Relaxed structures: Ti2Mo3Ni

Hydrostatic pressure was applied to Ti2Mo3Ni. The atoms and the lattice relaxed at each pressure.

Ti2Mo3Ni (Cm), at 1.5 GPa, relaxed in PBE (VASP):
{"group": "Cm", "cell": {"a": 9.246, "b": 2.645, "c": 8.436, "beta": 117.96}, "sites": [["Mo", "2a", 0.1496, 0.5, 0.3434], ["Mo", "2a", 0.1769, 0.5, 0.8218], ["Mo", "2a", 0.3551, 0, 0.653], ["Ni", "2a", 0.0031, 0, 0.4995], ["Ti", "2a", 0.3216, 0, 0.1827], ["Ti", "2a", 0.4937, 0.5, 0.9995]]}

Ti2Mo3Ni (Cm), at 3 GPa, relaxed in PBE (VASP):
{"group": "Cm", "cell": {"a": 9.218, "b": 2.638, "c": 8.418, "beta": 117.98}, "sites": [["Mo", "2a", 0.1496, 0.5, 0.3432], ["Mo", "2a", 0.1769, 0.5, 0.822], ["Mo", "2a", 0.3548, 0, 0.6531], ["Ni", "2a", 0.003, 0, 0.4995], ["Ti", "2a", 0.3218, 0, 0.1826], ["Ti", "2a", 0.4939, 0.5, 0.9996]]}

Ti2Mo3Ni (Cm), at 6 GPa, relaxed in PBE (VASP):
{"group": "Cm", "cell": {"a": 9.165, "b": 2.626, "c": 8.385, "beta": 118.01}, "sites": [["Mo", "2a", 0.1494, 0.5, 0.3426], ["Mo", "2a", 0.177, 0.5, 0.8223], ["Mo", "2a", 0.3544, 0, 0.6533], ["Ni", "2a", 0.0028, 0, 0.4995], ["Ti", "2a", 0.322, 0, 0.1824], ["Ti", "2a", 0.4944, 0.5, 0.9998]]}
